SnSi3CGe3 (Amm2)

The starting structure is that of SiGe (F-43m), with 1/4 of the Ge replaced by C and 1/4 of the Si replaced by Sn in one ordered arrangement.

How was it computed?
Structure relaxed by PBEsol in the program Quantum ESPRESSO. Relaxed separately: the machine-learned potential PET-OMat-S.

Computing times, on virtual CPUs of a shared server
Method | k-points | One run
PBEsol (Quantum ESPRESSO) | 10×6×6 | 2.2 min on 8 CPUs
SCAN (VASP) | 10×6×6 | not given
PET-OMat-S | n/a | under 1 s on 1 CPU
One run is the wall time to compute the 8-atom cell from scratch, at fixed geometry with those k-points, plus any analysis of its bands, orbitals and charges, which differs between methods.

The density of states is a broadened average over interpolated bands, and can be 20% or more from the value at the Fermi level itself. The formation energy's elemental references include diamond-cubic C. The k-mesh alone can make changes of about 3% in the density of states, so its trend here is hardly resolved.

Where are the atoms?
data_SnSi3CGe3
_symmetry_space_group_name_H-M 'Amm2'
_symmetry_Int_Tables_number 38
_cell_length_a 3.652
_cell_length_b 8.222
_cell_length_c 9.798
_cell_angle_alpha 90
_cell_angle_beta 90
_cell_angle_gamma 90
loop_
_atom_site_label
_atom_site_fract_x
_atom_site_fract_y
_atom_site_fract_z
C1 0.5 0 0.0946
Si1 0 0 0.9887
Si2 0.5 0.1886 0.2109
Ge1 0 0.2385 0.3627
Ge2 0.5 0 0.733
Sn1 0 0 0.5363

What does the calculation predict?
Formation energy (eV/atom): PBEsol gives 0.370, PET-OMat-S gives 0.413
Volume per atom (Å³): PBEsol gives 18.39, PET-OMat-S gives 19.26
Bulk modulus (GPa): PET-OMat-S gives 68
Density of states at E_F (states/eV per atom): PBEsol gives 0.24

It has no band gap in PBEsol. The tight-binding model GFN1-xTB has no result, as it relaxes the parent to another structure.

What is known of its stability?
At 0 K, PET-OMat-S finds no imaginary vibration in a supercell of 64 atoms. In PBEsol it is unstable against its elements.